Computed properties of CaZrRhAl (F-43m)

This crystal was derived from MgZrRhAl (F-43m) by replacing Mg by Ca.

We optimised the atoms and lattice with plane-wave r2SCAN in VASP, keeping the symmetry. We then ran RPA@r2SCAN (VASP) on the result. For comparison we relaxed it with the hybrid HSE06 (VASP) and PBEsol (Quantum ESPRESSO).

Computing times, on virtual CPUs of a shared Intel Xeon server
Method | k-points | One run
r2SCAN (VASP) | 7×7×7 | not given
r2SCAN (GPAW) | 7×7×7 | 1.7 min on 2 CPUs
PBEsol (Quantum ESPRESSO) | 7×7×7 | not given
mBJ (VASP) | 7×7×7 | not given
TASK (VASP) | 7×7×7 | not given
B3LYP (VASP) | 4×4×4 | not given
HSE06 (VASP) | 4×4×4 | not given
RPA@r2SCAN (VASP) | n/a | not given
PBEsol+DMFT (w2dynamics) | 16×16×16 | not given
One run is the wall time to compute the 4-atom cell from scratch, at fixed geometry with those k-points, plus any analysis of its bands, orbitals and charges, which differs between methods. Semilocal runs correct the energies, forces and stresses of B3LYP (VASP) and HSE06 (VASP) for a coarse k-mesh, and a single run's time leaves them out. The RPA's time for a cell covers about twenty starts of its program, on the primitive cell and several k-meshes, which count as one run. DMFT's k-points and times are for primitive cells, which can have fewer atoms, and one run covers its bands and all the iterations of its loop.

The RPA's numerical error is about 5 meV per atom in a crystal with a clear gap and 15 in one without, or at times three times that, so it doesn't resolve smaller differences. The HSE06 k-mesh is coarse, which can put its gap about 0.1 eV off.

Property | Method and value
Band gap (eV) | r2SCAN gives 1.20, HSE06 gives 1.56, PBEsol gives 0.99
Formation energy (eV/atom) | r2SCAN gives −0.432, HSE06 gives −0.470, PBEsol gives −0.405, RPA@r2SCAN gives −0.347
Volume per atom (Å³) | r2SCAN gives 18.35, HSE06 gives 18.23, PBEsol gives 17.85
Bulk modulus (GPa) | PBEsol gives 111
Harmonic-mean hole mass (m_e) | r2SCAN gives 0.59
Shear modulus (GPa) | PBEsol gives 44
Debye temperature from elasticity (K) | PBEsol gives 343
Highest TO phonon at Γ (cm⁻¹) | PBEsol gives 301

In r2SCAN the gap is indirect; the valence edge is mainly Zr d; the conduction edge is mainly Zr d. Dynamical mean-field theory (PBEsol+DMFT in w2dynamics; U = 4.5 eV and J = 0.67 eV on Rh d) describes the paramagnet at 600 K. Such results depend on U and J, and a gap is typically 0.6 eV off. The paramagnet is an insulator, whose states are 10% Rh d just below the gap and 13% just above. It has a gap of about 1.0 eV and no large unscreened d moment.

At 0 K, PBEsol finds no imaginary vibration at the zone centre.

The crystal is cubic (F-43m). Its primitive cell in POSCAR format:
CaZrRhAl
1.0
0 3.3232 3.3232
3.3232 0 3.3232
3.3232 3.3232 0
Ca Al Zr Rh
1 1 1 1
Direct
0 0 0
0.25 0.25 0.25
0.75 0.75 0.75
0.5 0.5 0.5